Relaxed structures: TaNbC2

Hydrostatic pressure was applied to TaNbC2. The atoms and the lattice relaxed at each pressure.

TaNbC2 (P-6), at 2.5 GPa, relaxed in PBE (VASP):
{"group": "P-6", "cell": {"a": 5.287, "c": 6.018}, "sites": [["C", "6l", 0, 0.4046, 0.2471], ["Nb", "1d", "1/3", "2/3", 0.5], ["Nb", "1e", "2/3", "1/3", 0], ["Nb", "1f", "2/3", "1/3", 0.5], ["Ta", "1c", "1/3", "2/3", 0], ["Ta", "2g", 0, 0, 0.2652]]}

TaNbC2 (P-6), at 5 GPa, relaxed in PBE (VASP):
{"group": "P-6", "cell": {"a": 5.261, "c": 6.014}, "sites": [["C", "6l", 0.4064, 0, 0.2474], ["Nb", "1d", "1/3", "2/3", 0.5], ["Nb", "1e", "2/3", "1/3", 0], ["Nb", "1f", "2/3", "1/3", 0.5], ["Ta", "1c", "1/3", "2/3", 0], ["Ta", "2g", 0, 0, 0.264]]}

TaNbC2 (P-6), at 7.5 GPa, relaxed in PBE (VASP):
{"group": "P-6", "cell": {"a": 5.242, "c": 6.003}, "sites": [["C", "6l", 0.4072, 0.0001, 0.2475], ["Nb", "1d", "1/3", "2/3", 0.5], ["Nb", "1e", "2/3", "1/3", 0], ["Nb", "1f", "2/3", "1/3", 0.5], ["Ta", "1c", "1/3", "2/3", 0], ["Ta", "2g", 0, 0, 0.2641]]}

TaNbC2 (P-6), at 10 GPa, relaxed in PBE (VASP):
{"group": "P-6", "cell": {"a": 5.221, "c": 5.995}, "sites": [["C", "6l", 0.4084, 0.0001, 0.2477], ["Nb", "1d", "1/3", "2/3", 0.5], ["Nb", "1e", "2/3", "1/3", 0], ["Nb", "1f", "2/3", "1/3", 0.5], ["Ta", "1c", "1/3", "2/3", 0], ["Ta", "2g", 0, 0, 0.2631]]}
